Monoclinic TaPt2Se6 from first principles

The starting structure is that of PtSe2 (P-3m1), with 1/3 of the Pt replaced by Ta in one ordered arrangement.

Method
We optimised the atoms and lattice with plane-wave r2SCAN+D3(BJ) in VASP, keeping the symmetry. For comparison we relaxed it with rev-vdW-DF2 (VASP).

Computing times, on virtual CPUs of a shared Intel Xeon server
Method | k-points | One run
r2SCAN+D3(BJ) (VASP) | 9×6×9 | not given
r2SCAN+D3(BJ) (GPAW) | 9×6×9 | 13 min on 8 CPUs
rev-vdW-DF2 (VASP) | 9×6×9 | not given
r2SCAN+rVV10 (VASP) | 9×6×9 | not given
One run is the wall time to compute the 9-atom cell from scratch, at fixed geometry with those k-points, plus any analysis of its bands, orbitals and charges, which differs between methods.

A machine-learned potential finds that this structure, once disturbed, distorts and gains at least 27 meV per atom. The density of states is a broadened average over interpolated bands, and can be 20% or more from the value at the Fermi level itself.

Structure
The crystal is monoclinic (C2/m). Its primitive cell in extended XYZ format, in Å:
9
Lattice="0 3.671 0 0.0099 0 5.764 9.4191 -1.8355 0.0173" pbc="T T T"
Se 2.14 0 1.425
Se 1.054 1.835 4.237
Se 5.193 1.835 1.353
Se 4.236 0 4.428
Se 8.375 0 1.544
Se 7.289 1.835 4.356
Ta 0 0 0
Pt 3.138 1.835 5.736
Pt 6.291 0 0.045

Properties
Property | Method and value
Formation energy (eV/atom) | r2SCAN+D3(BJ) gives −0.520, rev-vdW-DF2 gives −0.431
Volume per atom (Å³) | r2SCAN+D3(BJ) gives 22.14, rev-vdW-DF2 gives 22.01
Density of states at E_F (states/eV per atom) | r2SCAN+D3(BJ) gives 0.46, rev-vdW-DF2 gives 0.47

It has no band gap in r2SCAN+D3(BJ), and the states at the Fermi level are mainly Ta d, Pt d and Se p.